Relaxed structures: GeSi3O8

Biaxial strain was applied to GeSi3O8 in the (001) plane. Positive strain is tensile. The atoms and the rest of the lattice relaxed, so that the only stress is the imposed one.

GeSi3O8 (P-4), +0.8% biaxial strain in the (001) plane, relaxed in PBEsol (VASP):
{"group": "P-4", "cell": {"a": 5.01, "c": 7.404}, "sites": [["Ge", "1c", 0.5, 0.5, 0], ["O", "4h", 0.1034, 0.7492, 0.6208], ["O", "4h", 0.2416, 0.3817, 0.8659], ["Si", "1b", 0, 0, 0.5], ["Si", "2g", 0, 0.5, 0.7429]]}

GeSi3O8 (P-4), +1.6% biaxial strain in the (001) plane, relaxed in PBEsol (VASP):
{"group": "P-4", "cell": {"a": 5.05, "c": 7.377}, "sites": [["Ge", "1c", 0.5, 0.5, 0], ["O", "4h", 0.0991, 0.7492, 0.6208], ["O", "4h", 0.2416, 0.386, 0.866], ["Si", "1b", 0, 0, 0.5], ["Si", "2g", 0, 0.5, 0.7428]]}

GeSi3O8 (P-4), +2.4% biaxial strain in the (001) plane, relaxed in PBEsol (VASP):
{"group": "P-4", "cell": {"a": 5.089, "c": 7.35}, "sites": [["Ge", "1c", 0.5, 0.5, 0], ["O", "4h", 0.0947, 0.7492, 0.6207], ["O", "4h", 0.2416, 0.3904, 0.8661], ["Si", "1b", 0, 0, 0.5], ["Si", "2g", 0, 0.5, 0.7428]]}

GeSi3O8 (P-4), +2.4% biaxial strain in the (001) plane, other dimensions held, relaxed in PBEsol (VASP):
{"group": "P-4", "cell": {"a": 5.089, "c": 7.433}, "sites": [["Ge", "1c", 0.5, 0.5, 0], ["O", "4h", 0.0911, 0.7492, 0.6207], ["O", "4h", 0.2419, 0.3939, 0.8659], ["Si", "1b", 0, 0, 0.5], ["Si", "2g", 0, 0.5, 0.7427]]}
